Computed properties of MnGa2SO3 (P1)

MnGa2SO3 was built from MnGa2S4 (I-4) by replacing 75% of the S by O in an ordered pattern.

Structure relaxed by HSE06 in our DFT code. Relaxed separately: r2SCAN (our DFT code) and PBEsol (our DFT code).

Computing times, on virtual CPUs of a shared AMD EPYC server
Method | k-points | One run
HSE06 (our DFT code) | 3×3×3 | 80 s on 1 CPU
PBEsol (our DFT code) | 6×6×6 | 97 s on 1 CPU
r2SCAN (our DFT code) | 6×6×6 | 4 min on 1 CPU
mBJ (VASP) | 6×6×6 | not given
PBEsol+DMFT (w2dynamics) | 8×8×8 | not given
One run is the wall time to compute the 7-atom cell from scratch, at fixed geometry with those k-points, plus any analysis of its bands, orbitals and charges, which differs between methods. Semilocal runs correct the energies, forces and stresses of HSE06 (our DFT code) for a coarse k-mesh, and a single run's time leaves them out. DMFT's k-points and times are for primitive cells, which can have fewer atoms, and one run covers its bands and all the iterations of its loop.

The formation energy's elemental references include antiferromagnetic fcc Mn and the S8 molecule. The HSE06 k-mesh is coarse, which can put its gap about 0.05 eV off. Bulk MnGa2SO3 was computed with parallel spins. At its relaxed geometry under PBEsol, the lower of two antiparallel starts ends about 15 meV per magnetic atom lower, so the moment, gap and stability given are not the ground state's.

The crystal is triclinic (P1). Its primitive cell in extended XYZ format, in Å:
7
Lattice="2.8109 -2.3376 4.5012 -2.4439 2.5161 4.402 -2.6835 -2.3886 -4.5962" pbc="T T T"
S -3.706 -1.086 -1.52
O -1.626 -1.096 0.929
O -1.09 -3.305 -0.994
O -0.748 -1.242 5.42
Mn -2.77 -2.294 -4.363
Ga 0.23 0.008 4.465
Ga -2.578 0.013 2.064

Property | Method and value
Band gap (eV) | HSE06 gives 2.74, r2SCAN gives 1.46, PBEsol gives 0.63
Formation energy (eV/atom) | HSE06 gives −1.651, r2SCAN gives −1.703, PBEsol gives −1.403
Spin moment per atom (μB) | HSE06 gives 0.71, r2SCAN gives 0.71, PBEsol gives 0.71
Volume per atom (Å³) | HSE06 gives 15.37, r2SCAN gives 15.15, PBEsol gives 14.91
Bulk modulus (GPa) | PBEsol gives 76
Harmonic-mean electron mass (m_e) | r2SCAN gives 0.274, PBEsol gives 0.238

Dynamical mean-field theory (PBEsol+DMFT in w2dynamics; U = 6.8 eV and J = 0.76 eV on Mn d; a static U of 8 eV on O p and 3 eV on S p) describes the paramagnet at 600 K. Such results depend on U and J, and a gap is typically 0.6 eV off. The paramagnet is an insulator, whose gap is set by a wide band with few states. It has a gap of about 2.9 eV and unscreened d moments of up to 4.8 μB.

At 0 K, HSE06 finds no imaginary vibration at the zone centre. Its HSE06 energy of mixing from MnGa2S4 and MnGa2O4 in the I-4 structure is +11 meV/atom.